Trigonal KNa7O4 from first principles

This crystal was derived from Rb2O (R-3m) by replacing Rb by Na, then relaxing it anew from a structure of space group P3, then replacing 12.5% of the Na by K in an ordered pattern. Relaxed with PBEsol (VASP) in place of PBEsol (our DFT code), this cell has proportions that differ by 2%, so its geometry is uncertain.

Our DFT code relaxed the cell in PBEsol, with our DFT code's soft PAW datasets, plane waves to 420 eV, Gaussian smearing of 0.02 eV. A copy was also relaxed with the hybrid HSE06 (our DFT code) and the hybrid B3PW91 (VASP).

Computing times, on virtual CPUs of a shared AMD EPYC server
Method | k-points | One run
PBEsol (our DFT code) | 5×4×4 | 23 s on 1 CPU
HSE06 (our DFT code) | 3×2×2 | 46 s on 1 CPU
B3PW91 (VASP) | 3×2×2 | not given
One run is the wall time to compute the 12-atom cell from scratch, at fixed geometry with those k-points, plus any analysis of its bands, orbitals and charges, which differs between methods. Semilocal runs correct the energies, forces and stresses of HSE06 (our DFT code) and B3PW91 (VASP) for a coarse k-mesh, and a single run's time leaves them out.

B3PW91 is Becke's global hybrid of three parameters, with PW91 correlation. The HSE06 k-mesh is coarse, which can put its gap about 0.05 eV off.

{"space_group": "P3m1 (No. 156)", "abc_angstrom": [7.371, 7.371, 4.926], "angles": [90, 90, 120], "sites": [["O", "3d", 0.3388, 0.1694, 0.2253], ["O", "1b", 0.3333, 0.6667, 0.1692], ["K", "1a", 0, 0, 0.935], ["Na", "3d", 0.5047, 0.0093, 0.0281], ["Na", "3d", 0.1683, 0.3367, 0.3724], ["Na", "1c", 0.6667, 0.3333, 0.4075]]}

K has 3 O at 2.59 Å.

Property | PBEsol | HSE06 | B3PW91
Band gap (eV) | 0.60 | 1.73 | 2.13
Formation energy (eV/atom) | −1.067 | −1.032 | n/a
Volume per atom (Å³) | 19.32 | 20.48 | 21.26
Harmonic-mean electron mass (m_e) | 0.283 | 0.421 | n/a

In PBEsol the gap is direct in this ordered cell; the valence edge is mainly O p. r2SCAN in the program GPAW has no result, as its relaxation didn't settle in 14 steps. The machine-learned potential SevenNet-0+D3(BJ) has no result, as it relaxes the crystal to another structure.

At 0 K, PBEsol finds almost no stiffness against one strain.